Relaxed structures: TaCo2

Biaxial strain was applied to TaCo2 in the (10-10) plane. Positive strain is tensile. The atoms and the rest of the lattice relaxed, so that the only stress is the imposed one.

TaCo2 (P63/mmc), +1.2% biaxial strain in the (10-10) plane, relaxed in r2SCAN (VASP):
{"group": "Cmcm", "cell": {"a": 4.768, "b": 8.087, "c": 7.799}, "sites": [["Co", "4a", 0, 0, 0], ["Co", "4c", 0, 0.1682, 0.25], ["Co", "8g", 0.2496, 0.417, 0.25], ["Ta", "8f", 0, 0.3329, 0.5678]]}

TaCo2 (P63/mmc), +1.2% biaxial strain in the (10-10) plane, relaxed in PBEsol (VASP):
{"group": "Cmcm", "cell": {"a": 4.75, "b": 8.055, "c": 7.751}, "sites": [["Co", "4a", 0, 0, 0], ["Co", "4c", 0, 0.1686, 0.25], ["Co", "8g", 0.2491, 0.4171, 0.25], ["Ta", "8f", 0, 0.3329, 0.5666]]}

TaCo2 (P63/mmc), +2.4% biaxial strain in the (10-10) plane, relaxed in r2SCAN (VASP):
{"group": "Cmcm", "cell": {"a": 4.824, "b": 8.015, "c": 7.891}, "sites": [["Co", "4a", 0, 0, 0], ["Co", "4c", 0, 0.1691, 0.25], ["Co", "8g", 0.2496, 0.0824, 0.75], ["Ta", "8f", 0, 0.3327, 0.5687]]}

TaCo2 (P63/mmc), +2.4% biaxial strain in the (10-10) plane, relaxed in PBEsol (VASP):
{"group": "Cmcm", "cell": {"a": 4.806, "b": 7.982, "c": 7.843}, "sites": [["Co", "4a", 0, 0, 0], ["Co", "4c", 0, 0.1696, 0.25], ["Co", "8g", 0.2498, 0.418, 0.25], ["Ta", "8f", 0, 0.3326, 0.5673]]}

TaCo2 (P63/mmc), +3.6% biaxial strain in the (10-10) plane, relaxed in r2SCAN (VASP):
{"group": "Cmcm", "cell": {"a": 4.881, "b": 7.945, "c": 7.984}, "sites": [["Co", "4a", 0, 0, 0], ["Co", "4c", 0, 0.1701, 0.25], ["Co", "8g", 0.2487, 0.082, 0.75], ["Ta", "8f", 0, 0.3325, 0.5696]]}

TaCo2 (P63/mmc), +3.6% biaxial strain in the (10-10) plane, relaxed in PBEsol (VASP):
{"group": "Cmcm", "cell": {"a": 4.862, "b": 7.911, "c": 7.935}, "sites": [["Co", "4a", 0, 0, 0], ["Co", "4c", 0, 0.1707, 0.25], ["Co", "8g", 0.2493, 0.0813, 0.75], ["Ta", "8f", 0, 0.3323, 0.5681]]}

TaCo2 (P63/mmc), +3.6% biaxial strain in the (10-10) plane, other dimensions held, relaxed in r2SCAN (VASP):
{"group": "Cmcm", "cell": {"a": 4.881, "b": 8.16, "c": 7.984}, "sites": [["Co", "4a", 0, 0, 0], ["Co", "4c", 0, 0.1685, 0.25], ["Co", "8g", 0.2493, 0.0826, 0.75], ["Ta", "8f", 0, 0.3327, 0.5692]]}

TaCo2 (P63/mmc), +3.6% biaxial strain in the (10-10) plane, other dimensions held, relaxed in PBEsol (VASP):
{"group": "Cmcm", "cell": {"a": 4.862, "b": 8.129, "c": 7.935}, "sites": [["Co", "4a", 0, 0, 0], ["Co", "4c", 0, 0.1691, 0.25], ["Co", "8g", 0.2499, 0.0821, 0.75], ["Ta", "8f", 0, 0.3326, 0.5677]]}
